Relaxed structures: Mn3SnGe2

In Mn3SnGe2, one Sn atom in 6 was replaced by Al, Cd or Pb. All runs used one cell of 36 atoms, in which the atoms and the lattice relaxed.

Al substituting for Sn in Mn3SnGe2 (P6/mmm), 1 in 6, spin-polarized, relaxed in r2SCAN:
{"group": "R-3m", "cell": {"a": 9.112, "c": 24.104}, "sites": [["Al", "3a", 0, 0, 0], ["Ge", "36i", 0.0023, 0.3279, 0.083], ["Mn", "9d", 0, 0.5, 0.5], ["Mn", "9e", 0, 0.5, 0], ["Mn", "18h", 0, 0.5, 0.8353], ["Mn", "18h", 0.005, 0.5025, 0.6663], ["Sn", "3b", 0, 0, 0.5], ["Sn", "6c", 0, 0, 0.1684], ["Sn", "6c", 0, 0, 0.3327]]}

Al substituting for Sn in Mn3SnGe2 (P6/mmm), 1 in 6, spin-polarized, relaxed in PBEsol:
{"group": "R-3m", "cell": {"a": 9.013, "c": 23.526}, "sites": [["Al", "3a", 0, 0, 0], ["Ge", "36i", 0.0011, 0.3299, 0.0831], ["Mn", "9d", 0, 0.5, 0.5], ["Mn", "9e", 0, 0.5, 0], ["Mn", "18h", 0, 0.5, 0.8345], ["Mn", "18h", 0.0045, 0.5022, 0.6665], ["Sn", "3b", 0, 0, 0.5], ["Sn", "6c", 0, 0, 0.1674], ["Sn", "6c", 0, 0, 0.3332]]}

Cd substituting for Sn in Mn3SnGe2 (P6/mmm), 1 in 6, spin-polarized, relaxed in r2SCAN:
{"group": "R-3m", "cell": {"a": 9.195, "c": 23.975}, "sites": [["Cd", "3a", 0, 0, 0], ["Ge", "36i", 0.0028, 0.3292, 0.083], ["Mn", "9d", 0, 0.5, 0.5], ["Mn", "9e", 0, 0.5, 0], ["Mn", "18h", 0.0001, 0.5001, 0.1648], ["Mn", "18h", 0.0029, 0.5014, 0.3339], ["Sn", "3b", 0, 0, 0.5], ["Sn", "6c", 0, 0, 0.1679], ["Sn", "6c", 0, 0, 0.3328]]}

Cd substituting for Sn in Mn3SnGe2 (P6/mmm), 1 in 6, spin-polarized, relaxed in PBEsol:
{"group": "R-3m", "cell": {"a": 9.075, "c": 23.431}, "sites": [["Cd", "3a", 0, 0, 0], ["Ge", "36i", 0.0009, 0.3308, 0.0831], ["Mn", "9d", 0, 0.5, 0.5], ["Mn", "9e", 0, 0.5, 0], ["Mn", "18h", 0.0001, 0.5, 0.166], ["Mn", "18h", 0.0036, 0.5018, 0.3335], ["Sn", "3b", 0, 0, 0.5], ["Sn", "6c", 0, 0, 0.1672], ["Sn", "6c", 0, 0, 0.3333]]}

Pb substituting for Sn in Mn3SnGe2 (P6/mmm), 1 in 6, spin-polarized, relaxed in r2SCAN:
{"group": "R-3m", "cell": {"a": 9.171, "c": 24.076}, "sites": [["Ge", "36i", 0.0007, 0.335, 0.9166], ["Mn", "9d", 0, 0.5, 0.5], ["Mn", "9e", 0, 0.5, 0], ["Mn", "18h", 0, 0.5, 0.8329], ["Mn", "18h", 0.0031, 0.5016, 0.3332], ["Pb", "3a", 0, 0, 0], ["Sn", "3b", 0, 0, 0.5], ["Sn", "6c", 0, 0, 0.1665], ["Sn", "6c", 0, 0, 0.3336]]}

Pb substituting for Sn in Mn3SnGe2 (P6/mmm), 1 in 6, spin-polarized, relaxed in PBEsol:
{"group": "R-3m", "cell": {"a": 9.069, "c": 23.466}, "sites": [["Ge", "36i", 0.0003, 0.3344, 0.9166], ["Mn", "9d", 0, 0.5, 0.5], ["Mn", "9e", 0, 0.5, 0], ["Mn", "18h", 0, 0.5, 0.1669], ["Mn", "18h", 0.0031, 0.5016, 0.3333], ["Pb", "3a", 0, 0, 0], ["Sn", "3b", 0, 0, 0.5], ["Sn", "6c", 0, 0, 0.1667], ["Sn", "6c", 0, 0, 0.3336]]}
